Relaxed structures: MgCNi3

In MgCNi3, every Mg atom was replaced by Al, Zn or Cd. Each began in the structure of MgCNi3, and the atoms and the lattice relaxed within its symmetry.

AlCNi3 (Pm-3m), unstable to distortion according to a learned potential, relaxed in PBEsol (VASP):
{"group": "Pm-3m", "cell": {"a": 3.73}, "sites": [["Al", "1a", 0, 0, 0], ["C", "1b", 0.5, 0.5, 0.5], ["Ni", "3c", 0, 0.5, 0.5]]}

AlCNi3 (Pm-3m), unstable to distortion according to a learned potential, relaxed in LDA (CP2K):
{"group": "Pm-3m", "cell": {"a": 3.691}, "sites": [["Al", "1a", 0, 0, 0], ["C", "1b", 0.5, 0.5, 0.5], ["Ni", "3c", 0, 0.5, 0.5]]}

CdCNi3 (Pm-3m), relaxed in r2SCAN (VASP):
{"group": "Pm-3m", "cell": {"a": 3.831}, "sites": [["C", "1b", 0.5, 0.5, 0.5], ["Cd", "1a", 0, 0, 0], ["Ni", "3c", 0, 0.5, 0.5]]}

ZnCNi3 (Pm-3m), held on the lattice of MgCNi3, spin-polarized, relaxed in PBEsol (VASP):
{"group": "Pm-3m", "cell": {"a": 3.774}, "sites": [["C", "1b", 0.5, 0.5, 0.5], ["Ni", "3c", 0, 0.5, 0.5], ["Zn", "1a", 0, 0, 0]]}

ZnCNi3 (Pm-3m), held on the lattice of MgCNi3, spin-polarized, relaxed in r2SCAN (VASP):
{"group": "Pm-3m", "cell": {"a": 3.785}, "sites": [["C", "1b", 0.5, 0.5, 0.5], ["Ni", "3c", 0, 0.5, 0.5], ["Zn", "1a", 0, 0, 0]]}

ZnCNi3 (Pm-3m), held on the lattice of MgCNi3, spin-polarized, relaxed in LDA (CP2K):
{"group": "Pm-3m", "cell": {"a": 3.737}, "sites": [["C", "1b", 0.5, 0.5, 0.5], ["Ni", "3c", 0, 0.5, 0.5], ["Zn", "1a", 0, 0, 0]]}
